Sr2Sc4SO7 (C2/m)

Sr2Sc4SO7 was derived from SrSc2O4 (Cmcm) by replacing 12.5% of the O by S in an ordered pattern.

Method
Structure relaxed by r2SCAN in the program VASP. Also run on that structure: the hybrid HSE06 (VASP). Relaxed separately: PBEsol (GPAW).

Computing times, on virtual CPUs of a shared Intel Xeon server
Method | k-points | One run
r2SCAN (VASP) | 9×9×3 | not given
PBEsol (GPAW) | 9×9×3 | 16 min on 8 CPUs
mBJ (VASP) | 9×9×3 | not given
rMS-RPBEl (VASP) | 9×9×3 | not given
HSE06 (VASP) | 5×5×2 | not given
HSE06+BSE (VASP) | 8×8×2 | not given
One run is the wall time to compute the 14-atom cell from scratch, at fixed geometry with those k-points, plus any analysis of its bands, orbitals and charges, which differs between methods. The time of a method with +BSE in its name includes its semilocal bands and screening, but not the run whose gap it borrows.

The formation energy's elemental references include the S8 molecule.

Structure
The crystal is monoclinic (C2/m). Its primitive cell in extended XYZ format, in Å:
14
Lattice="1.6439 -5.4553 0.0853 1.6439 5.4553 -0.0853 0 -0.1728 10.7201" pbc="T T T"
S 0 0 0
O 0 -0.086 5.36
O 1.644 -0.795 2.795
O 1.644 0.622 7.925
O 1.644 -2.691 6.504
O 1.644 2.519 4.216
O 1.644 2.522 1.121
O 1.644 -2.695 9.599
Sc 1.644 -1.703 0.953
Sc 1.644 1.53 9.767
Sc 1.644 1.411 6.063
Sc 1.644 -1.584 4.657
Sr 1.644 -4.404 2.844
Sr 1.644 4.231 7.876

Properties
Property | Method and value
Band gap (eV) | r2SCAN gives 2.21, HSE06 gives 3.03, PBEsol gives 1.66
Formation energy (eV/atom) | r2SCAN gives −3.451, PBEsol gives −3.219
Volume per atom (Å³) | r2SCAN gives 13.73, PBEsol gives 13.39
Harmonic-mean electron mass (m_e) | r2SCAN gives 0.834, PBEsol gives 0.796
Harmonic-mean hole mass (m_e) | r2SCAN gives 0.56, PBEsol gives 0.53

In r2SCAN the gap is indirect; the valence edge is mainly S p and O p; the conduction edge is mainly Sc d. Excitons were added by the Bethe-Salpeter equation (HSE06+BSE, in VASP), on r2SCAN bands moved rigidly to the gap of HSE06. The equation's k-mesh and limited bands can put its refractive index 5% off, or 10% near the absorption edge. HSE06's gap is often 1 to 3 eV too narrow in a wide-gap crystal, and about 1 eV in a thin film, which puts the excitons too low by as much, and an index up to 15% too high. In HSE06+BSE, the mean refractive index at 589 nm is 2.22.

Stability
At 0 K, the machine-learned potential MACE-MPA-0 finds it unstable, with imaginary vibration at the zone centre (down to 71i cm⁻¹). Its r2SCAN energy of mixing from SrSc2O4 and SrSc2S4 in the Cmcm structure is +31 meV/atom.